Relaxed structures: Mg3CdZn4O8

Shear strain was applied to Mg3CdZn4O8 between [001] and [010]. The strain is the decrease of the right angle between them, in hundredths of a radian. Indices refer to the conventional cell of the ordered crystal (Pm). On the hexagonal axes of the simpler crystal in which Mg and Cd aren't told apart, [010] is of the type <11-20>. Only the atoms relaxed in the strained cells.

Mg3CdZn4O8 (Pm), +1.5% shear strain between [001] and [010], relaxed in PBE:
16
Lattice="7.8551 0.0589 0 -0.025 -3.3268 0 -0.6888 -0.0052 -7.8175" pbc="T T T"
O 4.512 -3.285 -7.551
Zn -0.095 -1.664 -7.113
O 1.006 -0.007 -6.817
Mg 4.687 -1.624 -6.491
O 6.447 -1.61 -5.595
Zn 2.109 -3.306 -5.136
O 3.272 -1.649 -5.067
Mg 6.818 0.051 -4.575
O 0.713 -3.317 -3.694
Zn 4.324 -1.624 -3.321
O 5.464 0.032 -3.072
Mg 1.031 -1.656 -2.65
O 2.869 -1.636 -1.98
Zn 6.436 -3.272 -1.314
O 7.586 -1.616 -1.114
Cd 3.193 -3.302 -0.616

Mg3CdZn4O8 (Pm), +3% shear strain between [001] and [010], relaxed in PBE:
16
Lattice="7.8551 0.1178 0 -0.0499 -3.3268 0 -0.6888 -0.0103 -7.8175" pbc="T T T"
O 4.486 -3.243 -7.552
Zn -0.107 -1.664 -7.112
O 1.006 -0.015 -6.817
Mg 4.675 -1.584 -6.491
O 6.434 -1.557 -5.596
Zn 2.084 -3.286 -5.136
O 3.26 -1.635 -5.067
Mg 6.818 0.101 -4.575
O 0.688 -3.307 -3.694
Zn 4.312 -1.586 -3.32
O 5.465 0.065 -3.072
Mg 1.019 -1.649 -2.65
O 2.856 -1.608 -1.98
Zn 6.412 -3.218 -1.313
O 7.574 -1.569 -1.113
Cd 3.168 -3.277 -0.616

Mg3CdZn4O8 (Pm), +4.5% shear strain between [001] and [010], relaxed in PBE:
16
Lattice="7.8551 0.1767 0 -0.0749 -3.3268 0 -0.6888 -0.0155 -7.8175" pbc="T T T"
O 4.461 -3.202 -7.552
Zn -0.119 -1.664 -7.112
O 1.007 -0.022 -6.816
Mg 4.662 -1.545 -6.491
O 6.421 -1.504 -5.596
Zn 2.059 -3.266 -5.136
O 3.249 -1.621 -5.066
Mg 6.818 0.152 -4.576
O 0.663 -3.297 -3.695
Zn 4.299 -1.547 -3.32
O 5.466 0.097 -3.071
Mg 1.006 -1.642 -2.65
O 2.844 -1.58 -1.981
Zn 6.387 -3.164 -1.313
O 7.562 -1.522 -1.113
Cd 3.142 -3.252 -0.616
